Relaxed structures: Ta3MoN2

Biaxial strain was applied to Ta3MoN2 in the (0001) plane. Positive strain is tensile. The atoms and the rest of the lattice relaxed, so that the only stress is the imposed one.

Ta3MoN2 (P3m1), relaxed in r2SCAN (our DFT code):
{"group": "P3m1", "cell": {"a": 3.07, "c": 9.624}, "sites": [["Mo", "1a", 0, 0, 0.8733], ["N", "1b", "1/3", "2/3", 0.501], ["N", "1b", "1/3", "2/3", 0.9977], ["Ta", "1a", 0, 0, 0.3714], ["Ta", "1c", "2/3", "1/3", 0.1252], ["Ta", "1c", "2/3", "1/3", 0.6315]]}

Ta3MoN2 (P3m1), relaxed in r2SCAN+SOC (our DFT code):
{"group": "P3m1", "cell": {"a": 3.065, "c": 9.641}, "sites": [["Mo", "1a", 0, 0, 0.8732], ["N", "1b", "1/3", "2/3", 0.5008], ["N", "1b", "1/3", "2/3", 0.9979], ["Ta", "1a", 0, 0, 0.3712], ["Ta", "1c", "2/3", "1/3", 0.1255], ["Ta", "1c", "2/3", "1/3", 0.6313]]}

Ta3MoN2 (P3m1), relaxed in rMS-RPBEl (VASP):
{"group": "P3m1", "cell": {"a": 3.086, "c": 9.533}, "sites": [["Mo", "1a", 0, 0, 0.8746], ["N", "1b", "1/3", "2/3", 0.5012], ["N", "1b", "1/3", "2/3", 0.9973], ["Ta", "1a", 0, 0, 0.3726], ["Ta", "1c", "2/3", "1/3", 0.1237], ["Ta", "1c", "2/3", "1/3", 0.6306]]}

Ta3MoN2 (P3m1), relaxed in HSE06 (our DFT code):
{"group": "P3m1", "cell": {"a": 3.079, "c": 9.494}, "sites": [["Mo", "1a", 0, 0, 0.876], ["N", "1b", "1/3", "2/3", 0.5018], ["N", "1b", "1/3", "2/3", 0.9964], ["Ta", "1a", 0, 0, 0.3733], ["Ta", "1c", "2/3", "1/3", 0.122], ["Ta", "1c", "2/3", "1/3", 0.6305]]}

Ta3MoN2 (P3m1), relaxed in HISS+SOC (our DFT code):
{"group": "P3m1", "cell": {"a": 3.056, "c": 9.535}, "sites": [["Mo", "1a", 0, 0, 0.8755], ["N", "1b", "1/3", "2/3", 0.5015], ["N", "1b", "1/3", "2/3", 0.9967], ["Ta", "1a", 0, 0, 0.3723], ["Ta", "1c", "2/3", "1/3", 0.1232], ["Ta", "1c", "2/3", "1/3", 0.6308]]}

Ta3MoN2 (P3m1), -3% biaxial strain in the (0001) plane, relaxed in r2SCAN (our DFT code):
{"group": "P3m1", "cell": {"a": 2.976, "c": 10.008}, "sites": [["Mo", "1a", 0, 0, 0.8716], ["N", "1b", "1/3", "2/3", 0.4993], ["N", "1b", "1/3", "2/3", 0.9983], ["Ta", "1a", 0, 0, 0.3694], ["Ta", "1c", "2/3", "1/3", 0.1292], ["Ta", "1c", "2/3", "1/3", 0.6321]]}

Ta3MoN2 (P3m1), -3% biaxial strain in the (0001) plane, relaxed in PBEsol (our DFT code):
{"group": "P3m1", "cell": {"a": 2.984, "c": 9.827}, "sites": [["Mo", "1a", 0, 0, 0.8731], ["N", "1b", "1/3", "2/3", 0.5001], ["N", "1b", "1/3", "2/3", 0.9971], ["Ta", "1a", 0, 0, 0.3709], ["Ta", "1c", "2/3", "1/3", 0.1275], ["Ta", "1c", "2/3", "1/3", 0.6314]]}

Ta3MoN2 (P3m1), -3% biaxial strain in the (0001) plane, relaxed in r2SCAN+SOC (our DFT code):
{"group": "P3m1", "cell": {"a": 2.973, "c": 10.021}, "sites": [["Mo", "1a", 0, 0, 0.8715], ["N", "1b", "1/3", "2/3", 0.4994], ["N", "1b", "1/3", "2/3", 0.9983], ["Ta", "1a", 0, 0, 0.3694], ["Ta", "1c", "2/3", "1/3", 0.1293], ["Ta", "1c", "2/3", "1/3", 0.6321]]}

Ta3MoN2 (P3m1), -3% biaxial strain in the (0001) plane, relaxed in rMS-RPBEl (VASP):
{"group": "P3m1", "cell": {"a": 2.994, "c": 9.909}, "sites": [["Mo", "1a", 0, 0, 0.8721], ["N", "1b", "1/3", "2/3", 0.4994], ["N", "1b", "1/3", "2/3", 0.9981], ["Ta", "1a", 0, 0, 0.3702], ["Ta", "1c", "2/3", "1/3", 0.1291], ["Ta", "1c", "2/3", "1/3", 0.6311]]}

Ta3MoN2 (P3m1), -3% biaxial strain in the (0001) plane, relaxed in HSE06 (our DFT code):
{"group": "P3m1", "cell": {"a": 2.987, "c": 9.891}, "sites": [["Mo", "1a", 0, 0, 0.8738], ["N", "1b", "1/3", "2/3", 0.4992], ["N", "1b", "1/3", "2/3", 0.9978], ["Ta", "1a", 0, 0, 0.3705], ["Ta", "1c", "2/3", "1/3", 0.1281], ["Ta", "1c", "2/3", "1/3", 0.6307]]}

Ta3MoN2 (P3m1), -3% biaxial strain in the (0001) plane, relaxed in HISS+SOC (our DFT code):
{"group": "P3m1", "cell": {"a": 2.964, "c": 9.929}, "sites": [["Mo", "1a", 0, 0, 0.8732], ["N", "1b", "1/3", "2/3", 0.4987], ["N", "1b", "1/3", "2/3", 0.9986], ["Ta", "1a", 0, 0, 0.3699], ["Ta", "1c", "2/3", "1/3", 0.1286], ["Ta", "1c", "2/3", "1/3", 0.6309]]}

Ta3MoN2 (P3m1), -1.5% biaxial strain in the (0001) plane, relaxed in r2SCAN (our DFT code):
{"group": "P3m1", "cell": {"a": 3.022, "c": 9.821}, "sites": [["Mo", "1a", 0, 0, 0.8725], ["N", "1b", "1/3", "2/3", 0.4997], ["N", "1b", "1/3", "2/3", 0.9982], ["Ta", "1a", 0, 0, 0.3702], ["Ta", "1c", "2/3", "1/3", 0.1279], ["Ta", "1c", "2/3", "1/3", 0.6315]]}

Ta3MoN2 (P3m1), -1.5% biaxial strain in the (0001) plane, relaxed in PBEsol (our DFT code):
{"group": "P3m1", "cell": {"a": 3.03, "c": 9.642}, "sites": [["Mo", "1a", 0, 0, 0.8741], ["N", "1b", "1/3", "2/3", 0.5009], ["N", "1b", "1/3", "2/3", 0.9967], ["Ta", "1a", 0, 0, 0.3719], ["Ta", "1c", "2/3", "1/3", 0.1251], ["Ta", "1c", "2/3", "1/3", 0.6313]]}

Ta3MoN2 (P3m1), -1.5% biaxial strain in the (0001) plane, relaxed in r2SCAN+SOC (our DFT code):
{"group": "P3m1", "cell": {"a": 3.019, "c": 9.834}, "sites": [["Mo", "1a", 0, 0, 0.8723], ["N", "1b", "1/3", "2/3", 0.4996], ["N", "1b", "1/3", "2/3", 0.9984], ["Ta", "1a", 0, 0, 0.3702], ["Ta", "1c", "2/3", "1/3", 0.1282], ["Ta", "1c", "2/3", "1/3", 0.6313]]}

Ta3MoN2 (P3m1), -1.5% biaxial strain in the (0001) plane, relaxed in rMS-RPBEl (VASP):
{"group": "P3m1", "cell": {"a": 3.04, "c": 9.713}, "sites": [["Mo", "1a", 0, 0, 0.8734], ["N", "1b", "1/3", "2/3", 0.5004], ["N", "1b", "1/3", "2/3", 0.9975], ["Ta", "1a", 0, 0, 0.371], ["Ta", "1c", "2/3", "1/3", 0.1264], ["Ta", "1c", "2/3", "1/3", 0.6312]]}

Ta3MoN2 (P3m1), -1.5% biaxial strain in the (0001) plane, relaxed in HSE06 (our DFT code):
{"group": "P3m1", "cell": {"a": 3.034, "c": 9.663}, "sites": [["Mo", "1a", 0, 0, 0.8751], ["N", "1b", "1/3", "2/3", 0.5005], ["N", "1b", "1/3", "2/3", 0.9971], ["Ta", "1a", 0, 0, 0.3718], ["Ta", "1c", "2/3", "1/3", 0.125], ["Ta", "1c", "2/3", "1/3", 0.6305]]}

Ta3MoN2 (P3m1), -1.5% biaxial strain in the (0001) plane, relaxed in HISS+SOC (our DFT code):
{"group": "P3m1", "cell": {"a": 3.01, "c": 9.757}, "sites": [["Mo", "1a", 0, 0, 0.8746], ["N", "1b", "1/3", "2/3", 0.4994], ["N", "1b", "1/3", "2/3", 0.9982], ["Ta", "1a", 0, 0, 0.3707], ["Ta", "1c", "2/3", "1/3", 0.127], ["Ta", "1c", "2/3", "1/3", 0.6302]]}

Ta3MoN2 (P3m1), +1.5% biaxial strain in the (0001) plane, relaxed in r2SCAN (our DFT code):
{"group": "P3m1", "cell": {"a": 3.114, "c": 9.465}, "sites": [["Mo", "1a", 0, 0, 0.8745], ["N", "1b", "1/3", "2/3", 0.5016], ["N", "1b", "1/3", "2/3", 0.9979], ["Ta", "1a", 0, 0, 0.3729], ["Ta", "1c", "2/3", "1/3", 0.1226], ["Ta", "1c", "2/3", "1/3", 0.6305]]}

Ta3MoN2 (P3m1), +1.5% biaxial strain in the (0001) plane, relaxed in PBEsol (our DFT code):
{"group": "P3m1", "cell": {"a": 3.122, "c": 9.333}, "sites": [["Mo", "1a", 0, 0, 0.8767], ["N", "1b", "1/3", "2/3", 0.5018], ["N", "1b", "1/3", "2/3", 0.9969], ["Ta", "1a", 0, 0, 0.3749], ["Ta", "1c", "2/3", "1/3", 0.1206], ["Ta", "1c", "2/3", "1/3", 0.6291]]}

Ta3MoN2 (P3m1), +1.5% biaxial strain in the (0001) plane, relaxed in r2SCAN+SOC (our DFT code):
{"group": "P3m1", "cell": {"a": 3.111, "c": 9.474}, "sites": [["Mo", "1a", 0, 0, 0.8744], ["N", "1b", "1/3", "2/3", 0.5015], ["N", "1b", "1/3", "2/3", 0.998], ["Ta", "1a", 0, 0, 0.3728], ["Ta", "1c", "2/3", "1/3", 0.1229], ["Ta", "1c", "2/3", "1/3", 0.6304]]}

Ta3MoN2 (P3m1), +1.5% biaxial strain in the (0001) plane, relaxed in rMS-RPBEl (VASP):
{"group": "P3m1", "cell": {"a": 3.133, "c": 9.381}, "sites": [["Mo", "1a", 0, 0, 0.876], ["N", "1b", "1/3", "2/3", 0.5016], ["N", "1b", "1/3", "2/3", 0.9976], ["Ta", "1a", 0, 0, 0.3744], ["Ta", "1c", "2/3", "1/3", 0.1212], ["Ta", "1c", "2/3", "1/3", 0.6292]]}

Ta3MoN2 (P3m1), +1.5% biaxial strain in the (0001) plane, relaxed in HSE06 (our DFT code):
{"group": "P3m1", "cell": {"a": 3.126, "c": 9.355}, "sites": [["Mo", "1a", 0, 0, 0.8774], ["N", "1b", "1/3", "2/3", 0.5023], ["N", "1b", "1/3", "2/3", 0.9964], ["Ta", "1a", 0, 0, 0.3751], ["Ta", "1c", "2/3", "1/3", 0.1198], ["Ta", "1c", "2/3", "1/3", 0.629]]}

Ta3MoN2 (P3m1), +1.5% biaxial strain in the (0001) plane, relaxed in HISS+SOC (our DFT code):
{"group": "P3m1", "cell": {"a": 3.102, "c": 9.382}, "sites": [["Mo", "1a", 0, 0, 0.8771], ["N", "1b", "1/3", "2/3", 0.5023], ["N", "1b", "1/3", "2/3", 0.9965], ["Ta", "1a", 0, 0, 0.374], ["Ta", "1c", "2/3", "1/3", 0.1204], ["Ta", "1c", "2/3", "1/3", 0.6297]]}

Ta3MoN2 (P3m1), +3% biaxial strain in the (0001) plane, relaxed in r2SCAN (our DFT code):
{"group": "P3m1", "cell": {"a": 3.16, "c": 9.324}, "sites": [["Mo", "1a", 0, 0, 0.8756], ["N", "1b", "1/3", "2/3", 0.502], ["N", "1b", "1/3", "2/3", 0.9984], ["Ta", "1a", 0, 0, 0.3746], ["Ta", "1c", "2/3", "1/3", 0.1203], ["Ta", "1c", "2/3", "1/3", 0.6291]]}

Ta3MoN2 (P3m1), +3% biaxial strain in the (0001) plane, relaxed in PBEsol (our DFT code):
{"group": "P3m1", "cell": {"a": 3.168, "c": 9.214}, "sites": [["Mo", "1a", 0, 0, 0.8775], ["N", "1b", "1/3", "2/3", 0.502], ["N", "1b", "1/3", "2/3", 0.9969], ["Ta", "1a", 0, 0, 0.376], ["Ta", "1c", "2/3", "1/3", 0.1193], ["Ta", "1c", "2/3", "1/3", 0.6282]]}

Ta3MoN2 (P3m1), +3% biaxial strain in the (0001) plane, relaxed in r2SCAN+SOC (our DFT code):
{"group": "P3m1", "cell": {"a": 3.157, "c": 9.33}, "sites": [["Mo", "1a", 0, 0, 0.8756], ["N", "1b", "1/3", "2/3", 0.502], ["N", "1b", "1/3", "2/3", 0.9984], ["Ta", "1a", 0, 0, 0.3744], ["Ta", "1c", "2/3", "1/3", 0.1205], ["Ta", "1c", "2/3", "1/3", 0.629]]}

Ta3MoN2 (P3m1), +3% biaxial strain in the (0001) plane, relaxed in rMS-RPBEl (VASP):
{"group": "P3m1", "cell": {"a": 3.179, "c": 9.259}, "sites": [["Mo", "1a", 0, 0, 0.8769], ["N", "1b", "1/3", "2/3", 0.5019], ["N", "1b", "1/3", "2/3", 0.9977], ["Ta", "1a", 0, 0, 0.3755], ["Ta", "1c", "2/3", "1/3", 0.1197], ["Ta", "1c", "2/3", "1/3", 0.6282]]}

Ta3MoN2 (P3m1), +3% biaxial strain in the (0001) plane, relaxed in HSE06 (our DFT code):
{"group": "P3m1", "cell": {"a": 3.172, "c": 9.234}, "sites": [["Mo", "1a", 0, 0, 0.8778], ["N", "1b", "1/3", "2/3", 0.5027], ["N", "1b", "1/3", "2/3", 0.9967], ["Ta", "1a", 0, 0, 0.3762], ["Ta", "1c", "2/3", "1/3", 0.1184], ["Ta", "1c", "2/3", "1/3", 0.6282]]}

Ta3MoN2 (P3m1), +3% biaxial strain in the (0001) plane, relaxed in HISS+SOC (our DFT code):
{"group": "P3m1", "cell": {"a": 3.148, "c": 9.247}, "sites": [["Mo", "1a", 0, 0, 0.8781], ["N", "1b", "1/3", "2/3", 0.503], ["N", "1b", "1/3", "2/3", 0.9969], ["Ta", "1a", 0, 0, 0.3755], ["Ta", "1c", "2/3", "1/3", 0.1181], ["Ta", "1c", "2/3", "1/3", 0.6285]]}

Ta3MoN2 (P3m1), +3% biaxial strain in the (0001) plane, other dimensions held, relaxed in r2SCAN (our DFT code):
{"group": "P3m1", "cell": {"a": 3.16, "c": 9.633}, "sites": [["Mo", "1a", 0, 0, 0.876], ["N", "1b", "1/3", "2/3", 0.5014], ["N", "1b", "1/3", "2/3", 0.9986], ["Ta", "1a", 0, 0, 0.374], ["Ta", "1c", "2/3", "1/3", 0.1211], ["Ta", "1c", "2/3", "1/3", 0.6289]]}

Ta3MoN2 (P3m1), +3% biaxial strain in the (0001) plane, other dimensions held, relaxed in PBEsol (our DFT code):
{"group": "P3m1", "cell": {"a": 3.168, "c": 9.47}, "sites": [["Mo", "1a", 0, 0, 0.8781], ["N", "1b", "1/3", "2/3", 0.5017], ["N", "1b", "1/3", "2/3", 0.9972], ["Ta", "1a", 0, 0, 0.3761], ["Ta", "1c", "2/3", "1/3", 0.1192], ["Ta", "1c", "2/3", "1/3", 0.6277]]}

Ta3MoN2 (P3m1), +3% biaxial strain in the (0001) plane, other dimensions held, relaxed in r2SCAN+SOC (our DFT code):
{"group": "P3m1", "cell": {"a": 3.157, "c": 9.641}, "sites": [["Mo", "1a", 0, 0, 0.876], ["N", "1b", "1/3", "2/3", 0.5014], ["N", "1b", "1/3", "2/3", 0.9986], ["Ta", "1a", 0, 0, 0.3738], ["Ta", "1c", "2/3", "1/3", 0.1214], ["Ta", "1c", "2/3", "1/3", 0.6288]]}

Ta3MoN2 (P3m1), +3% biaxial strain in the (0001) plane, other dimensions held, relaxed in rMS-RPBEl (VASP):
{"group": "P3m1", "cell": {"a": 3.179, "c": 9.53}, "sites": [["Mo", "1a", 0, 0, 0.8775], ["N", "1b", "1/3", "2/3", 0.5016], ["N", "1b", "1/3", "2/3", 0.998], ["Ta", "1a", 0, 0, 0.3756], ["Ta", "1c", "2/3", "1/3", 0.1196], ["Ta", "1c", "2/3", "1/3", 0.6277]]}

Ta3MoN2 (P3m1), +3% biaxial strain in the (0001) plane, other dimensions held, relaxed in HSE06 (our DFT code):
{"group": "P3m1", "cell": {"a": 3.172, "c": 9.492}, "sites": [["Mo", "1a", 0, 0, 0.8788], ["N", "1b", "1/3", "2/3", 0.5023], ["N", "1b", "1/3", "2/3", 0.9967], ["Ta", "1a", 0, 0, 0.3762], ["Ta", "1c", "2/3", "1/3", 0.1184], ["Ta", "1c", "2/3", "1/3", 0.6276]]}

Ta3MoN2 (P3m1), +3% biaxial strain in the (0001) plane, other dimensions held, relaxed in HISS+SOC (our DFT code):
{"group": "P3m1", "cell": {"a": 3.148, "c": 9.535}, "sites": [["Mo", "1a", 0, 0, 0.8791], ["N", "1b", "1/3", "2/3", 0.5022], ["N", "1b", "1/3", "2/3", 0.997], ["Ta", "1a", 0, 0, 0.3752], ["Ta", "1c", "2/3", "1/3", 0.1185], ["Ta", "1c", "2/3", "1/3", 0.6278]]}
